Relaxed structures: La2PdIn2

Films of La2PdIn2 with (010) faces were cut to different thicknesses. Each has the bulk's composition, and bare surfaces. Indices refer to the conventional cell of the ordered crystal (C2/m). The in-plane lattice was held at the bulk's, and all atoms relaxed.

La2PdIn2 (C2/m), relaxed in r2SCAN+SOC (our DFT code):
{"group": "C2/m", "cell": {"a": 12.41, "b": 4.087, "c": 13.006, "beta": 118.38}, "sites": [["In", "4i", 0.0235, 0.5, 0.8918], ["In", "4i", 0.1213, 0.5, 0.5924], ["La", "4i", 0.0738, 0, 0.3535], ["La", "4i", 0.206, 0, 0.1183], ["Pd", "4i", 0.2202, 0.5, 0.2949]]}

La2PdIn2 (C2/m), relaxed in rev-vdW-DF2 (CP2K):
{"group": "C2/m", "cell": {"a": 12.368, "b": 4.116, "c": 12.871, "beta": 117.79}, "sites": [["In", "4i", 0.0256, 0.5, 0.8902], ["In", "4i", 0.1227, 0.5, 0.5924], ["La", "4i", 0.0708, 0, 0.3542], ["La", "4i", 0.2048, 0, 0.1164], ["Pd", "4i", 0.2191, 0.5, 0.2971]]}

The (010) surface of La2PdIn2 (C2/m), 4.0 Å film, relaxed in r2SCAN (our DFT code):
20
Lattice="13.0154 -0.0251 0 -5.8826 10.9383 0 0 0 14.9938" pbc="T T F"
In 6.836 1.379 5.995
In 0.297 9.534 5.995
La 9.665 2.856 6.556
La -2.532 8.058 6.556
Pd 2.712 2.403 6.769
La 5.597 4.472 6.756
La 1.536 6.442 6.756
Pd 4.421 8.51 6.769
In 11.56 0.152 7.099
In -4.427 10.761 7.099
In -1.486 5.292 7.895
In 8.618 5.621 7.895
La 4.477 0.972 8.238
Pd 7.362 3.041 8.225
Pd -0.229 7.872 8.225
La 2.656 9.941 8.238
La 0.409 2.589 8.438
La 6.724 8.325 8.438
In 3.239 4.065 8.999
In 3.894 6.848 8.999

The (010) surface of La2PdIn2 (C2/m), 4.0 Å film, relaxed in PBEsol (our DFT code):
20
Lattice="12.8314 0 0 -5.7785 10.875 0 0 0 14.9938" pbc="T T F"
In 6.789 1.386 6.041
In 0.264 9.489 6.041
Pd 2.741 2.419 6.708
La 9.542 2.905 6.686
La -2.489 7.97 6.686
Pd 4.312 8.456 6.708
La 5.519 4.452 6.771
La 1.534 6.423 6.771
In 11.351 0.155 6.963
In -4.298 10.72 6.963
In -1.409 5.282 8.031
In 8.462 5.593 8.031
La 4.423 0.986 8.222
La 2.63 9.889 8.222
La 0.4 2.533 8.308
Pd 7.201 3.018 8.286
Pd -0.148 7.857 8.286
La 6.653 8.342 8.308
In 3.153 4.051 8.953
In 3.9 6.824 8.953

The (010) surface of La2PdIn2 (C2/m), 4.0 Å film, relaxed in r2SCAN+SOC (our DFT code):
20
Lattice="13.0054 -0.0265 0 -5.8793 10.9303 0 0 0 14.9938" pbc="T T F"
In 6.823 1.379 5.988
In 0.303 9.525 5.988
La 9.658 2.848 6.548
La -2.532 8.056 6.548
Pd 2.709 2.406 6.776
La 5.59 4.473 6.753
La 1.536 6.431 6.753
Pd 4.417 8.497 6.776
In 11.551 0.149 7.108
In -4.425 10.755 7.108
In -1.485 5.29 7.886
In 8.611 5.614 7.886
La 4.476 0.966 8.241
Pd 7.357 3.032 8.218
Pd -0.231 7.872 8.218
La 2.651 9.938 8.241
La 0.408 2.59 8.446
La 6.718 8.313 8.446
In 3.243 4.06 9.006
In 3.883 6.844 9.006

The (010) surface of La2PdIn2 (C2/m), 4.0 Å film, relaxed in rev-vdW-DF2 (CP2K):
20
Lattice="12.8712 0.0181 0 -5.7812 10.9334 0 0 0 14.9938" pbc="T T F"
In 6.653 1.49 5.706
In 0.438 9.461 5.706
La 9.531 2.872 6.553
La -2.441 8.079 6.553
Pd 2.817 2.808 6.778
La 5.467 4.573 6.814
La 1.624 6.378 6.814
Pd 4.273 8.144 6.778
In 11.379 0.141 7.042
In -4.289 10.81 7.042
In -1.399 5.344 7.952
In 8.489 5.608 7.952
La 4.514 0.911 8.18
Pd 7.164 2.677 8.216
Pd -0.074 8.275 8.216
La 2.576 10.04 8.18
La 0.449 2.613 8.441
La 6.641 8.339 8.441
In 3.328 3.994 9.288
In 3.762 6.957 9.288

The (010) surface of La2PdIn2 (C2/m), 6.0 Å film, relaxed in r2SCAN (our DFT code):
30
Lattice="13.0154 -0.0251 0 -5.8826 10.9383 0 0 0 16.9877" pbc="T T F"
In 7.146 1.256 6.455
In -0.013 9.657 6.455
Pd 2.594 2.269 6.592
La 9.841 3.148 6.596
La -2.709 7.766 6.596
Pd 4.538 8.645 6.592
La 5.83 4.584 6.699
La 1.303 6.329 6.699
In 11.507 0.237 6.758
In -4.374 10.677 6.758
La 4.228 0.977 8.494
La 0.389 2.444 8.494
Pd 7.453 3.021 8.494
In 3.104 4.129 8.494
In -1.396 5.271 8.494
In 8.529 5.643 8.494
In 4.029 6.784 8.494
Pd -0.321 7.892 8.494
La 6.744 8.469 8.494
La 2.905 9.936 8.494
In 11.507 0.237 10.23
In -4.374 10.677 10.23
La 5.83 4.584 10.289
La 1.303 6.329 10.289
Pd 2.594 2.269 10.396
La 9.841 3.148 10.391
La -2.709 7.766 10.391
Pd 4.538 8.645 10.396
In 7.146 1.256 10.533
In -0.013 9.657 10.533

The (010) surface of La2PdIn2 (C2/m), 6.0 Å film, relaxed in PBEsol (our DFT code):
30
Lattice="12.8314 0 0 -5.7785 10.875 0 0 0 16.9877" pbc="T T F"
In 7.143 1.225 6.471
In -0.09 9.65 6.471
Pd 2.57 2.272 6.61
La 9.71 3.193 6.636
La -2.658 7.682 6.636
Pd 4.483 8.603 6.61
La 5.753 4.555 6.708
La 1.3 6.32 6.708
In 11.287 0.264 6.813
In -4.234 10.611 6.813
La 4.235 1.059 8.494
La 0.38 2.425 8.494
Pd 7.342 3.023 8.494
In 3.041 4.134 8.494
In -1.337 5.241 8.494
In 8.39 5.634 8.494
In 4.012 6.741 8.494
Pd -0.289 7.852 8.494
La 6.672 8.45 8.494
La 2.818 9.816 8.494
In 11.287 0.264 10.174
In -4.234 10.611 10.174
La 5.753 4.555 10.28
La 1.3 6.32 10.28
Pd 2.57 2.272 10.378
La 9.71 3.193 10.351
La -2.658 7.682 10.351
Pd 4.483 8.603 10.378
In 7.143 1.225 10.516
In -0.09 9.65 10.516

The (010) surface of La2PdIn2 (C2/m), 6.0 Å film, relaxed in r2SCAN+SOC (our DFT code):
30
Lattice="13.0054 -0.0265 0 -5.8793 10.9303 0 0 0 16.9877" pbc="T T F"
In 7.13 1.259 6.448
In -0.004 9.645 6.448
Pd 2.595 2.267 6.591
La 9.833 3.143 6.595
La -2.707 7.76 6.595
Pd 4.531 8.637 6.591
La 5.822 4.579 6.697
La 1.304 6.325 6.697
In 11.5 0.234 6.755
In -4.374 10.67 6.755
La 4.225 0.968 8.494
La 0.387 2.441 8.494
Pd 7.449 3.013 8.494
In 3.101 4.125 8.494
In -1.395 5.268 8.494
In 8.521 5.636 8.494
In 4.026 6.779 8.494
Pd -0.323 7.891 8.494
La 6.739 8.463 8.494
La 2.902 9.936 8.494
In 11.5 0.234 10.232
In -4.374 10.67 10.232
La 5.822 4.579 10.291
La 1.304 6.325 10.291
Pd 2.595 2.267 10.396
La 9.833 3.143 10.393
La -2.707 7.76 10.393
Pd 4.531 8.637 10.396
In 7.13 1.259 10.54
In -0.004 9.645 10.54

The (010) surface of La2PdIn2 (C2/m), 6.0 Å film, relaxed in rev-vdW-DF2 (CP2K):
30
Lattice="12.8712 0.0181 0 -5.7812 10.9334 0 0 0 16.9877" pbc="T T F"
In 7.352 1.236 6.075
In -0.262 9.716 6.075
La 5.482 4.181 6.538
La 1.608 6.771 6.538
Pd 2.96 2.359 6.618
Pd 4.13 8.593 6.618
In 10.702 0.4 6.698
La 9.65 3.534 6.697
La -2.56 7.418 6.697
In -3.612 10.551 6.698
La 4.652 0.971 8.494
La 0.407 1.954 8.494
Pd 7.253 2.893 8.494
In 2.617 4.3 8.494
In -0.786 5.138 8.494
In 7.876 5.813 8.494
In 4.473 6.652 8.494
Pd -0.163 8.059 8.494
La 6.683 8.998 8.494
La 2.438 9.98 8.494
In 10.702 0.4 10.29
La 9.65 3.534 10.291
La -2.56 7.418 10.291
In -3.612 10.551 10.29
Pd 2.96 2.359 10.37
La 5.482 4.181 10.45
La 1.608 6.771 10.45
Pd 4.13 8.593 10.37
In 7.352 1.236 10.913
In -0.262 9.716 10.913
